Relaxed structures: CaCu2Al2

One point defect at a time was put into CaCu2Al2: Al vacancy (4-fold site); Cu vacancy (4-fold site). The perfect cell has 30 atoms. Its lattice was held, and the atoms relaxed.

CaCu2Al2 (I4/mmm), relaxed in r2SCAN:
{"group": "I4/mmm", "cell": {"a": 4.175, "c": 20.426}, "sites": [["Al", "4c", 0, 0.5, 0], ["Al", "4e", 0, 0, 0.3118], ["Ca", "4e", 0, 0, 0.128], ["Cu", "4d", 0, 0.5, 0.25], ["Cu", "4e", 0, 0, 0.4331]]}

CaCu2Al2 (I4/mmm), relaxed in PBEsol:
{"group": "I4/mmm", "cell": {"a": 4.149, "c": 20.34}, "sites": [["Al", "4c", 0, 0.5, 0], ["Al", "4e", 0, 0, 0.3126], ["Ca", "4e", 0, 0, 0.128], ["Cu", "4d", 0, 0.5, 0.25], ["Cu", "4e", 0, 0, 0.433]]}

A neutral Al vacancy (4-fold site) in CaCu2Al2 (I4/mmm), 30-atom cell, relaxed in r2SCAN:
{"group": "C2/m", "cell": {"a": 5.905, "b": 20.426, "c": 9.337, "beta": 108.43}, "sites": [["Al", "2d", 0, 0.5, 0.5], ["Al", "4g", 0, 0.2017, 0], ["Al", "4i", 0.1731, 0, 0.8471], ["Al", "4i", 0.1835, 0.5, 0.8432], ["Al", "8j", 0.1712, 0.3181, 0.3451], ["Ca", "4g", 0, 0.3687, 0], ["Ca", "8j", 0.1605, 0.1238, 0.3307], ["Cu", "4g", 0, 0.0769, 0], ["Cu", "4h", 0, 0.2495, 0.5], ["Cu", "8j", 0.1533, 0.2502, 0.8054], ["Cu", "8j", 0.1623, 0.4382, 0.3282]]}

A neutral Al vacancy (4-fold site) in CaCu2Al2 (I4/mmm), 30-atom cell, relaxed in PBEsol:
{"group": "C2/m", "cell": {"a": 5.867, "b": 20.34, "c": 9.276, "beta": 108.43}, "sites": [["Al", "2d", 0, 0.5, 0.5], ["Al", "4g", 0, 0.2014, 0], ["Al", "4i", 0.17, 0, 0.8461], ["Al", "4i", 0.1803, 0.5, 0.8425], ["Al", "8j", 0.1715, 0.3191, 0.3455], ["Ca", "4g", 0, 0.3686, 0], ["Ca", "8j", 0.1612, 0.1238, 0.3301], ["Cu", "4g", 0, 0.0773, 0], ["Cu", "4h", 0, 0.2496, 0.5], ["Cu", "8j", 0.1525, 0.2502, 0.8041], ["Cu", "8j", 0.1676, 0.4384, 0.3301]]}

A neutral Cu vacancy (4-fold site) in CaCu2Al2 (I4/mmm), 30-atom cell, relaxed in r2SCAN:
{"group": "F222", "cell": {"a": 5.905, "b": 17.715, "c": 20.426}, "sites": [["Al", "8g", 0, 0, 0.2495], ["Al", "8h", 0.25, 0.25, 0.068], ["Al", "16k", 0.0112, 0.1628, 0.7504], ["Al", "16k", 0.2052, 0.0749, 0.5453], ["Ca", "8h", 0.25, 0.25, 0.6221], ["Ca", "16k", 0.2327, 0.0839, 0.1223], ["Cu", "4a", 0, 0, 0], ["Cu", "8f", 0, 0.168, 0], ["Cu", "8f", 0, 0.1799, 0.5], ["Cu", "8h", 0.25, 0.25, 0.1877], ["Cu", "16k", 0.2415, 0.0803, 0.6745]]}

A neutral Cu vacancy (4-fold site) in CaCu2Al2 (I4/mmm), 30-atom cell, relaxed in PBEsol:
{"group": "F222", "cell": {"a": 5.867, "b": 17.601, "c": 20.34}, "sites": [["Al", "8g", 0, 0, 0.2494], ["Al", "8h", 0.25, 0.25, 0.069], ["Al", "16k", 0.0112, 0.1625, 0.7503], ["Al", "16k", 0.2024, 0.0744, 0.5463], ["Ca", "8h", 0.25, 0.25, 0.6221], ["Ca", "16k", 0.2312, 0.0841, 0.1223], ["Cu", "4a", 0, 0, 0], ["Cu", "8f", 0, 0.1673, 0], ["Cu", "8f", 0, 0.1804, 0.5], ["Cu", "8h", 0.25, 0.25, 0.1879], ["Cu", "16k", 0.2412, 0.0802, 0.6737]]}
